Relaxed structures: Al2SbAs

One point defect at a time was put into Al2SbAs: As vacancy; Sb vacancy. The perfect cell has 32 atoms. Its lattice was held, and the atoms relaxed.

A neutral As vacancy in Al2SbAs (P-4m2), 32-atom cell, spin-polarized, relaxed in PBE (VASP):
{"group": "I-42m", "cell": {"a": 11.968, "c": 11.962}, "sites": [["Al", "8i", 0.1185, 0.1185, 0.907], ["Al", "8i", 0.1237, 0.1237, 0.3804], ["Al", "16j", 0.1243, 0.3722, 0.6178], ["As", "2b", 0, 0, 0.5], ["As", "4c", 0, 0.5, 0], ["As", "8i", 0.2473, 0.2473, 0.5012], ["Sb", "16j", 0.0021, 0.245, 0.7583]]}

A neutral Sb vacancy in Al2SbAs (P-4m2), 32-atom cell, relaxed in PBE (VASP):
{"group": "I-42m", "cell": {"a": 11.968, "c": 11.962}, "sites": [["Al", "8i", 0.0871, 0.0871, 0.8575], ["Al", "8i", 0.135, 0.135, 0.3742], ["Al", "16j", 0.1244, 0.3689, 0.1351], ["As", "16j", 0.0014, 0.2479, 0.2561], ["Sb", "2b", 0, 0, 0.5], ["Sb", "4c", 0, 0.5, 0], ["Sb", "8i", 0.2266, 0.2266, 0.9939]]}
